Relaxed structures: WP2

In WP2, one P atom in 24 (4-fold site) was replaced by S or Sn. All runs used one cell of 36 atoms, in which the atoms and the lattice relaxed.

S substituting for P (4-fold site) in WP2 (Cmc21), 1 in 24, relaxed in r2SCAN (VASP):
36
Lattice="-4.7775 -5.5873 -4.9866 4.7775 5.584 -4.9829 4.7775 -5.5873 -4.9866" pbc="T T T"
W 3.187 -4.536 -12.455
P 1.593 -7.83 -11.466
P 3.194 -2.242 -11.476
P 6.37 -2.246 -11.465
P 1.593 -4.862 -10.58
P 4.781 -4.813 -10.547
W 0 -6.637 -9.963
W 3.185 -6.637 -9.963
W 1.593 -1.062 -9.977
W 4.775 -1.049 -9.968
W 7.965 -1.049 -9.968
P 0.001 -8.935 -8.98
S 1.593 -3.388 -9.007
P 4.797 -3.343 -8.973
P -1.591 -6.355 -8.061
P 1.593 -6.369 -8.058
P -0.001 -0.764 -8.056
P 3.186 -0.764 -8.056
P 6.37 -0.773 -8.061
W -0.001 -4.534 -7.483
W 3.186 -4.534 -7.483
W 1.593 1.05 -7.473
W 4.776 1.052 -7.468
P 0.003 -2.237 -6.482
P 3.182 -2.237 -6.482
P 4.769 3.346 -6.489
P -1.598 -4.819 -5.565
P 1.593 -4.809 -5.566
P 4.783 -4.819 -5.565
P 3.181 0.775 -5.561
W 1.593 -1.045 -4.976
P -1.594 -3.348 -3.994
P 1.593 -3.341 -3.991
P 3.165 2.245 -3.987
P -0.001 -0.767 -3.074
W 1.593 1.044 -2.48
